Computed properties of Hf3Zr3TiN7 (I4mm)

The starting structure is that of HfN (Fm-3m), with 3/7 of the Hf replaced by Zr and 1/7 of the Hf replaced by Ti in one ordered arrangement.

Method
Structure relaxed by PBE in the program VASP. Relaxed separately: the machine-learned potential PET-MAD-S 1.6.

Computing times, on virtual CPUs of a shared server
Method | k-points | One run
PBE (VASP) | 9×9×9 | 3 min on 8 CPUs
PET-MAD-S 1.6 | n/a | under 1 s on 1 CPU
One run is the wall time to compute the 14-atom cell from scratch, at fixed geometry with those k-points, plus any analysis of its bands, orbitals and charges, which differs between methods.

The density of states is a broadened average over interpolated bands, and can be 20% or more from the value at the Fermi level itself.

Properties
Property | Method and value
Formation energy (eV/atom) | PBE gives −1.735, PET-MAD-S 1.6 gives −1.927
Volume per atom (Å³) | PBE gives 11.63, PET-MAD-S 1.6 gives 11.62
Bulk modulus (GPa) | PET-MAD-S 1.6 gives 223
Density of states within 0.4 eV of E_F (states/eV per atom) | PBE gives 0.35

It has no band gap in PBE, and the states at the Fermi level are mainly Zr d, Hf d and Ti d.

Stability
At 0 K, PET-MAD-S 1.6 finds no imaginary vibration in a supercell of 56 atoms.

Structure
Tetragonal, I4mm (No. 107), with a = 3.207 Å, c = 31.660 Å
N 2a (0, 0, 0.0687), 2a (0, 0, 0.6428), 2a (0, 0, 0.2149), 2a (0, 0, 0.7863), 2a (0, 0, 0.3574), 2a (0, 0, 0.9301), 2a (0, 0, 0.4999)
Ti 2a (0, 0, 0.9997)
Zr 2a (0, 0, 0.5687), 2a (0, 0, 0.1418), 2a (0, 0, 0.4312)
Hf 2a (0, 0, 0.7140), 2a (0, 0, 0.2862), 2a (0, 0, 0.8583)